Relaxed structures: Fe3Ni5

Biaxial strain was applied to Fe3Ni5 in the (0001) plane. Positive strain is tensile. Indices refer to the conventional cell of the ordered crystal (R-3m). On the cubic axes of the simpler crystal in which Fe and Ni aren't told apart, (0001) is of the type {111}. The atoms and the rest of the lattice relaxed, so that the only stress is the imposed one.

Fe3Ni5 (R-3m), -1.6% biaxial strain in the (0001) plane, spin-polarized, relaxed in PBEsol:
{"group": "R-3m", "cell": {"a": 2.428, "c": 48.959}, "sites": [["Fe", "3a", 0, 0, 0], ["Fe", "6c", 0, 0, 0.1247], ["Ni", "3b", 0, 0, 0.5], ["Ni", "6c", 0, 0, 0.25], ["Ni", "6c", 0, 0, 0.3748]]}

Fe3Ni5 (R-3m), -1.6% biaxial strain in the (0001) plane, spin-polarized, relaxed in r2SCAN:
{"group": "R-3m", "cell": {"a": 2.458, "c": 49.421}, "sites": [["Fe", "3a", 0, 0, 0], ["Fe", "6c", 0, 0, 0.1246], ["Ni", "3b", 0, 0, 0.5], ["Ni", "6c", 0, 0, 0.2502], ["Ni", "6c", 0, 0, 0.3749]]}

Fe3Ni5 (R-3m), -0.8% biaxial strain in the (0001) plane, spin-polarized, relaxed in PBEsol:
{"group": "R-3m", "cell": {"a": 2.448, "c": 48.765}, "sites": [["Fe", "3a", 0, 0, 0], ["Fe", "6c", 0, 0, 0.1247], ["Ni", "3b", 0, 0, 0.5], ["Ni", "6c", 0, 0, 0.25], ["Ni", "6c", 0, 0, 0.3748]]}

Fe3Ni5 (R-3m), -0.8% biaxial strain in the (0001) plane, spin-polarized, relaxed in r2SCAN:
{"group": "R-3m", "cell": {"a": 2.478, "c": 49.195}, "sites": [["Fe", "3a", 0, 0, 0], ["Fe", "6c", 0, 0, 0.1246], ["Ni", "3b", 0, 0, 0.5], ["Ni", "6c", 0, 0, 0.2502], ["Ni", "6c", 0, 0, 0.3749]]}

Fe3Ni5 (R-3m), +0.8% biaxial strain in the (0001) plane, spin-polarized, relaxed in PBEsol:
{"group": "R-3m", "cell": {"a": 2.487, "c": 48.362}, "sites": [["Fe", "3a", 0, 0, 0], ["Fe", "6c", 0, 0, 0.1247], ["Ni", "3b", 0, 0, 0.5], ["Ni", "6c", 0, 0, 0.25], ["Ni", "6c", 0, 0, 0.3747]]}

Fe3Ni5 (R-3m), +0.8% biaxial strain in the (0001) plane, spin-polarized, relaxed in r2SCAN:
{"group": "R-3m", "cell": {"a": 2.518, "c": 48.737}, "sites": [["Fe", "3a", 0, 0, 0], ["Fe", "6c", 0, 0, 0.1246], ["Ni", "3b", 0, 0, 0.5], ["Ni", "6c", 0, 0, 0.2501], ["Ni", "6c", 0, 0, 0.3748]]}

Fe3Ni5 (R-3m), +1.6% biaxial strain in the (0001) plane, spin-polarized, relaxed in PBEsol:
{"group": "R-3m", "cell": {"a": 2.507, "c": 48.153}, "sites": [["Fe", "3a", 0, 0, 0], ["Fe", "6c", 0, 0, 0.1247], ["Ni", "3b", 0, 0, 0.5], ["Ni", "6c", 0, 0, 0.25], ["Ni", "6c", 0, 0, 0.3747]]}

Fe3Ni5 (R-3m), +1.6% biaxial strain in the (0001) plane, spin-polarized, relaxed in r2SCAN:
{"group": "R-3m", "cell": {"a": 2.538, "c": 48.506}, "sites": [["Fe", "3a", 0, 0, 0], ["Fe", "6c", 0, 0, 0.1246], ["Ni", "3b", 0, 0, 0.5], ["Ni", "6c", 0, 0, 0.2501], ["Ni", "6c", 0, 0, 0.3748]]}

Fe3Ni5 (R-3m), +1.6% biaxial strain in the (0001) plane, other dimensions held, spin-polarized, relaxed in PBEsol:
{"group": "R-3m", "cell": {"a": 2.507, "c": 48.567}, "sites": [["Fe", "3a", 0, 0, 0], ["Fe", "6c", 0, 0, 0.1247], ["Ni", "3b", 0, 0, 0.5], ["Ni", "6c", 0, 0, 0.25], ["Ni", "6c", 0, 0, 0.3747]]}

Fe3Ni5 (R-3m), +1.6% biaxial strain in the (0001) plane, other dimensions held, spin-polarized, relaxed in r2SCAN:
{"group": "R-3m", "cell": {"a": 2.538, "c": 48.966}, "sites": [["Fe", "3a", 0, 0, 0], ["Fe", "6c", 0, 0, 0.1246], ["Ni", "3b", 0, 0, 0.5], ["Ni", "6c", 0, 0, 0.2501], ["Ni", "6c", 0, 0, 0.3748]]}
